BaTiMnAs2O (Pmmm)

This crystal was built from BaTi2As2O (P4/mmm) by replacing 50% of the Ti by Mn in an ordered pattern.

Method
r2SCAN: meta-GGA DFT (our DFT code), gave the structure
HSE06: hybrid DFT (our DFT code), relaxed for itself
PBEsol: plane-wave DFT (our DFT code), relaxed for itself

Computing times, on virtual CPUs of a shared AMD EPYC server
Method | k-points | One run
r2SCAN (our DFT code) | 10×10×6 | 3.9 min on 1 CPU
PBEsol (our DFT code) | 10×10×6 | 90 s on 1 CPU
r2SCAN (our DFT code, second run) | 10×10×6 | 2.1 min on 1 CPU
HSE06 (our DFT code) | 8×8×5 | 51 s on 8 CPUs
HSE06 (VASP) | 6×6×3 | not given
PBEsol+DMFT (w2dynamics) | 10×8×6 | not given
One run is the wall time to compute the 6-atom cell from scratch, at fixed geometry with those k-points, plus any analysis of its bands, orbitals and charges, which differs between methods. DMFT's k-points and times are for primitive cells, which can have fewer atoms, and one run covers its bands and all the iterations of its loop.

r2SCAN tends to overstate a metal's moments. The formation energy's elemental references include antiferromagnetic fcc Mn. HSE06 tends to make a metal's bands too wide and its moments too large, so a GGA is often nearer to measurement. The density of states is a broadened average over interpolated bands, and can be 20% or more from the value at the Fermi level itself. The spins were started parallel, and another order may lie lower.

Structure
{"space_group": "Pmmm (No. 47)", "abc_angstrom": [3.969, 4.181, 7.152], "angles": [90, 90, 90], "sites": [["O", "1c", 0, 0, 0.5], ["Mn", "1g", 0, 0.5, 0.5], ["Ti", "1d", 0.5, 0, 0.5], ["As", "2t", 0.5, 0.5, 0.2596], ["Ba", "1a", 0, 0, 0]]}

Properties
Property | r2SCAN | HSE06 | PBEsol
Formation energy (eV/atom) | −1.538 | n/a | −1.319
Spin moment per atom (μB) | 0.57 | 0.79 | 0.49
Volume per atom (Å³) | 19.78 | n/a | 18.58
Bulk modulus (GPa) | n/a | n/a | 76
Density of states at E_F (states/eV per atom) | 0.45 | 0.16 | 0.56
Shear modulus (GPa) | n/a | n/a | 43

It has no band gap in r2SCAN. It has none in HSE06 either. OFR2 in the program VASP has no result, as it failed a test of convergence. The machine-learned potential MACE-MPA-0 has no result, as it relaxes the parent to another structure. Dynamical mean-field theory (PBEsol+DMFT in w2dynamics; U = 6.8 eV and J = 0.76 eV on Mn d; U = 4.6 eV and J = 0.57 eV on Ti d; a static U of 2 eV on As p and 8 eV on O p) describes the paramagnet at 600 K. Such results depend on U and J, and some true Mott insulators stay metals. The paramagnet is a bad metal, in which d electrons of Mn scatter too strongly to form quasiparticles, so it has no mass enhancement. It has unscreened d moments of up to 3.8 μB.

Stability
At 0 K, r2SCAN finds no imaginary vibration at the zone centre, though PBEsol finds it unstable, with imaginary vibration at the zone centre (down to 37i cm⁻¹).